Ru3NiGeSi3 (Pm)

This crystal was derived from Pt3NiGeSi3 (Pm; itself made from PtSi by substitution) by replacing Pt by Ru.

We optimised the atoms and lattice with plane-wave PBEsol in VASP, keeping the symmetry. For comparison we relaxed it with the machine-learned potential PET-OMat-S.

Computing times, on virtual CPUs of a shared server
Method | k-points | One run
PBEsol (VASP) | 6×10×6 | 2.1 min on 4 CPUs
r2SCAN (VASP) | 6×10×6 | 6.4 min on 4 CPUs
PET-OMat-S | n/a | under 1 s on 1 CPU
One run is the wall time to compute the 8-atom cell from scratch, at fixed geometry with those k-points, plus any analysis of its bands, orbitals and charges, which differs between methods.

The cell's proportions changed by 26% as it relaxed. The density of states is a broadened average over interpolated bands, and can be 20% or more from the value at the Fermi level itself. The properties listed below are for a state with no moment on Ni.

The crystal is monoclinic (Pm). Its primitive cell in POSCAR format:
Ru3NiGeSi3
1.0
-0.0359 0 -5.6723
0 -2.9766 0
-6.2898 0 -0.0292
Si Ni Ge Ru
3 1 1 3
Direct
0.3042 0.5 0.9435
0.1826 0 0.4464
0.8188 0.5 0.5617
0.0103 0 0.7935
0.6918 0 0.0486
0.5049 0 0.6914
0.4898 0.5 0.3128
0.9976 0.5 0.2021

Property | PBEsol | PET-OMat-S
Formation energy (eV/atom) | −0.536 | −0.461
Volume per atom (Å³) | 13.27 | 13.66
Bulk modulus (GPa) | n/a | 192
Density of states at E_F (states/eV per atom) | 0.38 | n/a

It has no band gap in PBEsol, and the states at the Fermi level are mainly Ru d.

At 0 K, PET-OMat-S finds no imaginary vibration in a supercell of 16 atoms.